Computed properties of CuAsTe3 (Cmc21)

The starting structure is a calculated one from the Alexandria database (agm003717822).

Our DFT code relaxed the cell in PBEsol, with our DFT code's soft PAW datasets, plane waves to 420 eV, Gaussian smearing of 0.1 eV. A copy was also relaxed with the machine-learned potential MACE-MPA-0, r2SCAN (VASP) and the hybrid HSE06 (our DFT code).

Computing times, on virtual CPUs of a shared AMD EPYC server
Method | k-points | One run
PBEsol (our DFT code) | 8×5×8 | 3.2 min on 1 CPU
r2SCAN (VASP) | 8×5×8 | not given
HSE06 (our DFT code) | 8×5×8 | 2 min on 16 CPUs
MACE-MPA-0 | n/a | under 1 s on 1 CPU
One run is the wall time to compute the 10-atom cell from scratch, at fixed geometry with those k-points, plus any analysis of its bands, orbitals and charges, which differs between methods.

The crystal is orthorhombic (Cmc21). Its primitive cell in extended XYZ format, in Å:
10
Lattice="4.2179 0 0 0 0 6.9481 2.109 -9.307 0" pbc="T T T"
Cu 2.109 -8.263 3.485
Cu 4.218 -1.044 0.011
As 2.109 -3.029 3.698
As 4.218 -6.278 0.224
Te 2.109 -8.014 0.965
Te 4.218 -1.293 4.439
Te 2.109 -4.37 6.249
Te 4.218 -4.937 2.775
Te 2.109 -2.102 0.924
Te 4.218 -7.205 4.398

Cu has 4 Te at 2.52 to 2.53 Å.

At 0 K, PBEsol finds it unstable against strain. In PBEsol it is unstable against its elements.

Formation energy (eV/atom): PBEsol gives 0.041, MACE-MPA-0 gives −0.024, r2SCAN gives 0.011, HSE06 gives −0.018
Volume per atom (Å³): PBEsol gives 27.28, MACE-MPA-0 gives 28.88, r2SCAN gives 28.33, HSE06 gives 28.17
Highest TO phonon at Γ (cm⁻¹): PBEsol gives 194, MACE-MPA-0 gives 159

It has no band gap in PBEsol. The hybrid HISS in our DFT code has no result, as its relaxation didn't settle in 14 steps.